Relaxed structures: InAlP2

In InAlP2, one In atom in 7 was replaced by Si or Pb. All runs used one cell of 28 atoms, in which the atoms and the lattice relaxed.

Si substituting for In in InAlP2 (R3m), 1 in 7, relaxed in PBE (Quantum ESPRESSO):
{"group": "R3", "cell": {"a": 10.586, "c": 19.843}, "sites": [["Al", "3a", 0, 0, 0.501], ["Al", "9b", 0.0488, 0.2368, 0.1644], ["Al", "9b", 0.1466, 0.7125, 0.5012], ["In", "9b", 0.0494, 0.2423, 0.6675], ["In", "9b", 0.1459, 0.7206, 0.0029], ["P", "3a", 0, 0, 0.1181], ["P", "3a", 0, 0, 0.6196], ["P", "9b", 0.047, 0.239, 0.7972], ["P", "9b", 0.0534, 0.238, 0.2835], ["P", "9b", 0.14, 0.7112, 0.1327], ["P", "9b", 0.1583, 0.7085, 0.6218], ["Si", "3a", 0, 0, 0.9974]]}

Pb substituting for In in InAlP2 (R3m), 1 in 7, spin-polarized, relaxed in PBE (Quantum ESPRESSO):
{"group": "R3", "cell": {"a": 10.735, "c": 20.114}, "sites": [["Al", "3a", 0, 0, 0.4993], ["Al", "9b", 0.0481, 0.2403, 0.1686], ["Al", "9b", 0.142, 0.715, 0.498], ["In", "9b", 0.0477, 0.2367, 0.668], ["In", "9b", 0.1441, 0.7143, 0.0001], ["P", "3a", 0, 0, 0.142], ["P", "3a", 0, 0, 0.6182], ["P", "9b", 0.0479, 0.2404, 0.2864], ["P", "9b", 0.0484, 0.2385, 0.7969], ["P", "9b", 0.1359, 0.7161, 0.6154], ["P", "9b", 0.1441, 0.7156, 0.1291], ["Pb", "3a", 0, 0, 0.0031]]}
